Computed properties of In2B4N5As (P3m1)

In2B4N5As was derived from Al2B4N5P (P3m1; itself made from BN by substitution) by replacing P by As, then replacing Al by In.

PBE+D3(BJ): plane-wave DFT (Quantum ESPRESSO), gave the structure

Computing times, on virtual CPUs of a shared server
Method | k-points | One run
PBE+D3(BJ) (Quantum ESPRESSO) | 14×14×2 | 2.8 min on 8 CPUs
rSCAN (VASP) | 14×14×2 | not given
One run is the wall time to compute the 12-atom cell from scratch, at fixed geometry with those k-points, plus any analysis of its bands, orbitals and charges, which differs between methods.

A machine-learned potential finds that this structure, once disturbed, distorts and gains at least 490 meV per atom. The density of states is a broadened average over interpolated bands, and can be 20% or more from the value at the Fermi level itself. A review of the runs doubts the density of states, as the k-mesh, or the interpolation on it, may be too coarse.

The crystal is trigonal (P3m1). Its primitive cell in extended XYZ format, in Å:
12
Lattice="2.6336 0 0 -1.3168 2.2807 0 0 0 22.9894" pbc="T T T"
B 0 1.52 2.839
B 0 1.52 12.289
B 0 0 15.596
B 0 1.52 18.869
N 0 1.52 1.33
N 1.317 0.76 3.335
N 1.317 0.76 12.3
N 0 1.52 15.602
N 1.317 0.76 18.874
In 0 0 22.519
In 0 0 5.578
As 0 1.52 8.806

Method | Formation energy (eV/atom) | Volume per atom (Å³) | Density of states within 0.4 eV of E_F (states/eV per atom)
PBE+D3(BJ) | −0.245 | 11.51 | 0.20

It has no band gap in PBE+D3(BJ), and the states at the Fermi level are mainly N p.